Relaxed structures: SnSi3Ge4

In SnSi3Ge4, one Si atom in 12 (site 2 of 3) was replaced by Fe or In. All runs used one cell of 32 atoms, in which the atoms and the lattice relaxed.

Fe substituting for Si (site 2 of 3) in SnSi3Ge4 (C2), 1 in 12, spin-polarized, relaxed in PBEsol:
32
Lattice="-5.7785 5.6187 0 5.7701 5.6102 0 2.8893 -2.8093 -11.1927" pbc="T T T"
Ge 1.451 -0.046 -11.087
Ge 4.321 2.849 -11.087
Si -0.003 4.211 -9.914
Si 2.886 1.401 -9.803
Fe 5.771 4.207 -9.837
Si 2.882 7.016 -9.796
Ge 7.361 3.06 -8.624
Ge 4.181 5.354 -8.624
Ge 4.314 -0.079 -8.528
Ge 1.458 2.882 -8.528
Sn -0.005 1.256 -7.137
Sn -0.002 7.165 -7.137
Si -2.8 4.214 -7.037
Si 2.794 4.208 -7.037
Ge 1.652 -0.024 -5.593
Ge -1.574 2.729 -5.632
Ge 4.12 2.827 -5.593
Ge 1.568 5.693 -5.632
Sn -0.003 4.211 -4.181
Si 2.886 1.401 -4.11
Sn 5.771 4.207 -4.142
Si 2.882 7.016 -4.132
Ge 4.293 5.743 -2.665
Ge 1.471 8.288 -2.665
Ge 1.521 2.759 -2.649
Ge -1.528 5.663 -2.649
Si 0.027 1.424 -1.289
Si -2.894 4.126 -1.332
Si 2.888 4.295 -1.332
Si -0.034 6.997 -1.289
Ge -4.325 5.544 -0.01
Ge -1.46 8.496 -0.01

In substituting for Si (site 2 of 3) in SnSi3Ge4 (C2), 1 in 12, relaxed in PBEsol:
32
Lattice="-5.7338 5.701 0 5.7004 5.6673 0 2.8669 -2.8505 -11.4353" pbc="T T T"
Ge -1.436 2.777 -11.418
Ge 1.411 5.749 -11.418
In 5.705 4.246 -10.135
Si -0.013 4.263 -10.112
Si 2.854 1.413 -10.002
Si 2.838 7.097 -9.981
Ge 1.461 2.945 -8.702
Ge -1.486 5.581 -8.702
Ge 4.122 5.605 -8.632
Ge 1.553 8.589 -8.632
Sn -0.038 1.433 -7.18
Si -2.815 4.246 -7.17
Si 2.79 4.28 -7.17
Sn 0.013 7.093 -7.18
Ge 1.594 -0.023 -5.764
Ge 4.114 2.849 -5.764
Ge -1.576 2.867 -5.643
Ge 1.551 5.659 -5.643
Si 2.854 1.413 -4.32
Sn 5.705 4.246 -4.237
Si 2.838 7.097 -4.204
Sn -0.013 4.263 -4.129
Ge 1.526 2.675 -2.776
Ge -1.551 5.851 -2.776
Ge 4.223 5.779 -2.721
Ge 1.453 8.414 -2.721
Si 2.841 4.218 -1.444
Si -2.866 4.308 -1.444
Si 0.046 1.418 -1.345
Si -0.071 7.108 -1.345
Ge -1.337 2.985 -0.127
Ge 1.311 5.541 -0.127
